Crystal record: Y6Rh5Pd (Cmmm)

The starting structure is a calculated one from the Alexandria database (agm006079766).

How was it computed?
r2SCAN: meta-GGA DFT (our DFT code), gave the structure
HSE06: hybrid DFT (our DFT code), at the r2SCAN geometry
PBEsol: plane-wave DFT (our DFT code), relaxed for itself
PET-OMat-S: machine-learned potential, relaxed for itself

Computing times, on virtual CPUs of a shared Intel Xeon server
Method | k-points | One run
r2SCAN (our DFT code) | 7×7×5 | 2.5 min on 2 CPUs
r2SCAN (VASP) | 7×7×5 | not given
PBEsol (our DFT code) | 7×7×5 | 2.2 min on 1 CPU
r2SCAN+D3(BJ) (our DFT code) | 7×7×5 | 1.9 min on 2 CPUs
HSE06 (our DFT code) | 7×7×5 | 3.1 min on 12 CPUs
HISS (our DFT code) | 7×7×5 | 3.6 min on 12 CPUs
PET-OMat-S | n/a | under 1 s on 1 CPU
One run is the wall time to compute the 12-atom cell from scratch, at fixed geometry with those k-points, plus any analysis of its bands, orbitals and charges, which differs between methods.

HSE06 tends to make a metal's bands too wide and its moments too large, so a GGA is often nearer to measurement. The density of states is a broadened average over interpolated bands, and can be 20% or more from the value at the Fermi level itself.

Where are the atoms?
The crystal is orthorhombic (Cmmm). Its primitive cell in POSCAR format:
Y6Rh5Pd
1.0
2.4184 -7.2535 0
2.4184 7.2535 0
0 0 6.8966
Y Rh Pd
6 5 1
Direct
0 0 0.2469
0 0 0.7531
0.6682 0.3318 0.2492
0.3318 0.6682 0.7508
0.3318 0.6682 0.2492
0.6682 0.3318 0.7508
0.5 0.5 0
0.8334 0.1666 0
0.1666 0.8334 0
0.8338 0.1662 0.5
0.1662 0.8338 0.5
0.5 0.5 0.5

What does the calculation predict?
Formation energy (eV/atom): r2SCAN gives −0.894, PBEsol gives −0.812, PET-OMat-S gives −0.848
Volume per atom (Å³): r2SCAN gives 20.16, PBEsol gives 19.58, PET-OMat-S gives 20.46
Bulk modulus (GPa): PBEsol gives 118, PET-OMat-S gives 103
Density of states within 0.4 eV of E_F (states/eV per atom): r2SCAN gives 0.48, HSE06 gives 0.41, PBEsol gives 0.50
Shear modulus (GPa): PBEsol gives 35, PET-OMat-S gives 38
Debye temperature from elasticity (K): PBEsol gives 258, PET-OMat-S gives 268

It has no band gap in r2SCAN. It has none in HSE06 or HISS either.

What is known of its stability?
At 0 K, PBEsol finds no imaginary vibration at the zone centre.